Computed properties of VWRh10 (Imm2)

This crystal was built from CrRh5 (P-62m) by replacing 50% of the Cr by V in an ordered pattern, then replacing Cr by W.

Method
PBEsol: plane-wave DFT (our DFT code), gave the structure
HSE06: hybrid DFT (our DFT code), at the PBEsol geometry
SevenNet-0: machine-learned potential, relaxed for itself

Computing times, on virtual CPUs of a shared AMD EPYC server
Method | k-points | One run
PBEsol (our DFT code) | 7×7×7 | 70 s on 2 CPUs
r2SCAN (VASP) | 7×7×7 | not given
HSE06 (our DFT code) | 7×7×7 | 1.7 min on 12 CPUs
SevenNet-0 | n/a | under 1 s on 1 CPU
One run is the wall time to compute the 12-atom cell from scratch, at fixed geometry with those k-points, plus any analysis of its bands, orbitals and charges, which differs between methods.

HSE06 tends to make a metal's bands too wide and its moments too large, so a GGA is often nearer to measurement. The density of states is a broadened average over interpolated bands, and can be 20% or more from the value at the Fermi level itself.

Properties
Property | PBEsol | HSE06 | SevenNet-0
Formation energy (eV/atom) | −0.218 | n/a | −0.216
Volume per atom (Å³) | 13.56 | n/a | 14.22
Bulk modulus (GPa) | n/a | n/a | 255
Density of states within 0.4 eV of E_F (states/eV per atom) | 1.07 | 0.78 | n/a

It has no band gap in PBEsol, and the states at the Fermi level are mainly Rh d. It has none in HSE06 either.

Stability
At 0 K, SevenNet-0 finds no imaginary vibration at the zone centre.

Structure
The crystal is orthorhombic (Imm2). Its primitive cell in extended XYZ format, in Å:
12
Lattice="2.3382 4.0506 4.2953 -4.677 0.0004 -4.2953 -2.3382 -4.0506 4.2953" pbc="T T T"
V -2.339 4.051 0
W -0.001 0.001 4.295
Rh -2.343 -1.355 4.295
Rh -2.333 -1.344 0
Rh -4.684 -2.702 0
Rh -2.332 1.352 0
Rh -3.112 0 -2.157
Rh -3.112 0 2.157
Rh -5.459 -1.355 2.157
Rh -5.459 -1.355 -2.157
Rh -0.782 1.355 2.136
Rh -3.12 -2.696 2.159